Crystal record: PtAgGa4 (P4/mmm)

PtAgGa4 was built from PtCuAl4 (P4/mmm; itself made from Al2Cu by substitution) by replacing Cu by Ag, then replacing Al by In, then replacing In by Ga.

Method
GPAW relaxed the cell in PBE, with GPAW's PBE PAW data sets, plane waves to 550 eV, Gaussian smearing of 0.1 eV. A copy was also relaxed with the machine-learned potential SevenNet-l3i5.

Computing times, on virtual CPUs of a shared server
Method | k-points | One run
PBE (GPAW) | 9×9×6 | 1.8 min on 2 CPUs
SevenNet-l3i5 | n/a | under 1 s on 1 CPU
One run is the wall time to compute the 6-atom cell from scratch, at fixed geometry with those k-points, plus any analysis of its bands, orbitals and charges, which differs between methods.

A machine-learned potential finds that this structure, once disturbed, distorts and gains at least 158 meV per atom. The density of states is a broadened average over interpolated bands, and can be 20% or more from the value at the Fermi level itself.

Structure
data_PtAgGa4
_symmetry_space_group_name_H-M 'P4/mmm'
_symmetry_Int_Tables_number 123
_cell_length_a 4.231
_cell_length_b 4.231
_cell_length_c 6.648
_cell_angle_alpha 90
_cell_angle_beta 90
_cell_angle_gamma 90
loop_
_atom_site_label
_atom_site_fract_x
_atom_site_fract_y
_atom_site_fract_z
Ga1 0 0.5 0.2679
Ag1 0 0 0
Pt1 0 0 0.5

Properties
Property | PBE | SevenNet-l3i5
Formation energy (eV/atom) | −0.109 | −0.179
Volume per atom (Å³) | 19.84 | 19.68
Density of states at E_F (states/eV per atom) | 0.38 | n/a

It has no band gap in PBE.

Stability
At 0 K, SevenNet-l3i5 finds it unstable against strain.